Relaxed structures: Ge13Si

The amount of Ga in Ge13Si was varied, by putting it in place of one Ge atom (site 12 of 13) in cells of 42 and 14 atoms. In each cell the atoms and the lattice relaxed.

Ge13Si (R3m), relaxed in PBEsol:
{"group": "R3m", "cell": {"a": 4.0, "c": 68.486}, "sites": [["Ge", "3a", 0, 0, 0.0002], ["Ge", "3a", 0, 0, 0.1422], ["Ge", "3a", 0, 0, 0.2499], ["Ge", "3a", 0, 0, 0.2857], ["Ge", "3a", 0, 0, 0.3934], ["Ge", "3a", 0, 0, 0.4293], ["Ge", "3a", 0, 0, 0.5353], ["Ge", "3a", 0, 0, 0.5712], ["Ge", "3a", 0, 0, 0.6789], ["Ge", "3a", 0, 0, 0.7147], ["Ge", "3a", 0, 0, 0.8209], ["Ge", "3a", 0, 0, 0.8567], ["Ge", "3a", 0, 0, 0.9644], ["Si", "3a", 0, 0, 0.1071]]}

Ge13Si (R3m), relaxed in r2SCAN+D3(BJ):
{"group": "R3m", "cell": {"a": 3.983, "c": 68.237}, "sites": [["Ge", "3a", 0, 0, 0.0356], ["Ge", "3a", 0, 0, 0.1433], ["Ge", "3a", 0, 0, 0.1791], ["Ge", "3a", 0, 0, 0.2853], ["Ge", "3a", 0, 0, 0.3211], ["Ge", "3a", 0, 0, 0.4288], ["Ge", "3a", 0, 0, 0.4646], ["Ge", "3a", 0, 0, 0.5707], ["Ge", "3a", 0, 0, 0.6066], ["Ge", "3a", 0, 0, 0.7143], ["Ge", "3a", 0, 0, 0.7501], ["Ge", "3a", 0, 0, 0.8578], ["Ge", "3a", 0, 0, 0.9998], ["Si", "3a", 0, 0, 0.8929]]}

Ga substituting for Ge (site 12 of 13) in Ge13Si (R3m), 2.56% Ga, relaxed in r2SCAN:
42
Lattice="6.0037 -3.4662 0.0041 6.0029 3.4649 0.002 -1.9895 1.1487 22.81" pbc="T T T"
Ge 6.002 -3.453 0.008
Ge 3.989 -0.006 0.006
Ge 8.013 -0.006 0.009
Ge 4.017 0.006 2.461
Ge 7.994 0.005 2.464
Ge 6.005 3.449 2.461
Ge 4.004 -2.311 3.227
Ge 2.002 1.154 3.225
Ga 6.004 1.154 3.252
Ge 4.007 -2.313 5.698
Ge 2.005 1.152 5.695
Ge 6.008 1.152 5.693
Ge 6.007 -1.149 6.525
Ge 4.014 2.303 6.522
Ge 8 2.302 6.525
Ge 2.012 -1.156 8.981
Ge 6.01 -1.165 8.983
Ge 4.003 2.309 8.981
Ge 4.011 -0.002 9.8
Ge 8.007 -0.002 9.802
Ge 6.008 3.458 9.8
Ge 4.011 -0.003 12.257
Ge 8.011 -0.004 12.259
Ge 6.01 3.459 12.257
Ge 4.009 -2.314 13.079
Ge 2.007 1.151 13.077
Ge 6.01 1.15 13.083
Si 4.011 -2.315 15.484
Si 2.009 1.15 15.482
Si 6.012 1.15 15.487
Ge 2.009 -1.16 16.248
Ge 4.009 2.306 16.243
Ge 6.011 -1.161 16.25
Ge 2.01 -1.16 18.715
Ge 6.012 -1.161 18.717
Ge 4.011 2.305 18.707
Ge 4.011 -0.002 19.532
Ge 8.015 -0.007 19.535
Ge 6.009 3.458 19.532
Ge 4.013 0.002 21.989
Ge 8.022 -0.011 21.992
Ge 6.006 3.455 21.989

Ga substituting for Ge (site 12 of 13) in Ge13Si (R3m), 2.56% Ga, relaxed in PBEsol:
42
Lattice="6.0029 -3.4658 0.0046 6.0019 3.4641 0.0023 -1.9877 1.1476 22.7964" pbc="T T T"
Ge 6.001 -3.451 0.01
Ge 3.988 -0.006 0.008
Ge 8.012 -0.006 0.011
Ge 4.019 0.007 2.462
Ge 7.991 0.006 2.466
Ge 6.004 3.446 2.462
Ge 4.003 -2.311 3.223
Ge 2.002 1.154 3.221
Ga 6.003 1.154 3.249
Ge 4.007 -2.313 5.693
Ge 2.005 1.152 5.69
Ge 6.008 1.151 5.687
Ge 6.007 -1.149 6.52
Ge 4.014 2.302 6.517
Ge 7.999 2.302 6.52
Ge 2.013 -1.156 8.976
Ge 6.009 -1.166 8.979
Ge 4.003 2.309 8.975
Ge 4.011 -0.002 9.795
Ge 8.006 -0.003 9.797
Ge 6.008 3.456 9.795
Ge 4.011 -0.004 12.252
Ge 8.01 -0.005 12.254
Ge 6.01 3.457 12.252
Ge 4.01 -2.314 13.072
Ge 6.01 1.149 13.078
Ge 2.008 1.15 13.07
Si 4.011 -2.315 15.476
Si 2.009 1.149 15.474
Si 6.012 1.148 15.48
Ge 2.01 -1.16 16.237
Ge 6.012 -1.161 16.239
Ge 4.01 2.305 16.231
Ge 2.011 -1.161 18.703
Ge 6.013 -1.162 18.705
Ge 4.011 2.304 18.694
Ge 4.012 -0.002 19.52
Ge 8.015 -0.008 19.523
Ge 6.009 3.456 19.52
Ge 4.013 0.002 21.977
Ge 8.023 -0.012 21.98
Ge 6.006 3.453 21.977

Ga substituting for Ge (site 12 of 13) in Ge13Si (R3m), 2.56% Ga, relaxed in r2SCAN+D3(BJ):
42
Lattice="5.9786 -3.4518 0.0041 5.9778 3.4504 0.0021 -1.9811 1.1438 22.7093" pbc="T T T"
Ge 5.977 -3.438 0.009
Ge 3.973 -0.006 0.007
Ge 7.979 -0.006 0.01
Ge 4 0.006 2.45
Ge 7.96 0.005 2.454
Ge 5.98 3.434 2.45
Ge 3.987 -2.301 3.213
Ge 1.993 1.149 3.211
Ga 5.978 1.149 3.237
Ge 3.991 -2.304 5.672
Ge 1.997 1.147 5.67
Ge 5.984 1.147 5.667
Ge 5.983 -1.144 6.495
Ge 3.998 2.293 6.492
Ge 7.967 2.293 6.495
Ge 2.004 -1.151 8.941
Ge 5.984 -1.16 8.943
Ge 3.986 2.3 8.94
Ge 3.994 -0.002 9.756
Ge 7.974 -0.002 9.758
Ge 5.983 3.443 9.756
Ge 3.994 -0.003 12.203
Ge 7.977 -0.004 12.205
Ge 5.985 3.444 12.203
Ge 3.993 -2.305 13.02
Ge 1.999 1.146 13.018
Ge 5.985 1.146 13.025
Si 3.994 -2.305 15.417
Si 2 1.145 15.414
Si 5.987 1.145 15.42
Ge 2.001 -1.155 16.177
Ge 5.986 -1.156 16.179
Ge 3.993 2.296 16.172
Ge 2.002 -1.156 18.633
Ge 5.987 -1.157 18.635
Ge 3.994 2.295 18.624
Ge 3.994 -0.002 19.446
Ge 7.982 -0.007 19.449
Ge 5.984 3.444 19.446
Ge 3.996 0.002 21.893
Ge 7.988 -0.011 21.896
Ge 5.981 3.44 21.893

Ga substituting for Ge (site 12 of 13) in Ge13Si (R3m), 7.69% Ga, relaxed in r2SCAN:
14
Lattice="-3.9936 0 0 1.9968 -3.4586 0 1.9968 1.1529 22.9657" pbc="T T T"
Ge 0 0 2.416
Ga 0 -2.306 3.291
Ge 0 -2.306 5.751
Ge -1.997 -1.153 6.6
Ge -1.997 -1.153 9.06
Ge 0 0 9.89
Ge 0 0 12.347
Ge 0 -2.306 13.179
Si 0 -2.306 15.584
Ge 1.997 -1.153 16.352
Ge 1.997 -1.153 18.819
Ge 0 0 19.643
Ge 0 0 22.102
Ge 0 -2.306 22.95

Ga substituting for Ge (site 12 of 13) in Ge13Si (R3m), 7.69% Ga, relaxed in PBEsol:
14
Lattice="-3.9923 0 0 1.9961 -3.4574 0 1.9961 1.1525 22.9449" pbc="T T T"
Ge 0 0 2.427
Ga 0 -2.305 3.28
Ge 0 -2.305 5.737
Ge -1.996 -1.152 6.589
Ge -1.996 -1.152 9.047
Ge 0 0 9.878
Ge 0 0 12.335
Ge 0 -2.305 13.167
Si 0 -2.305 15.571
Ge 1.996 -1.152 16.336
Ge 1.996 -1.152 18.801
Ge 0 0 19.63
Ge 0 0 22.087
Ge 0 -2.305 22.938

Ga substituting for Ge (site 12 of 13) in Ge13Si (R3m), 7.69% Ga, relaxed in r2SCAN+D3(BJ):
14
Lattice="-3.9763 0 0 1.9881 -3.4436 0 1.9881 1.1479 22.8669" pbc="T T T"
Ge 0 0 2.407
Ga 0 -2.296 3.276
Ge 0 -2.296 5.725
Ge -1.988 -1.148 6.572
Ge -1.988 -1.148 9.02
Ge 0 0 9.847
Ge 0 0 12.294
Ge 0 -2.296 13.122
Si 0 -2.296 15.518
Ge 1.988 -1.148 16.283
Ge 1.988 -1.148 18.738
Ge 0 0 19.559
Ge 0 0 22.007
Ge 0 -2.296 22.851
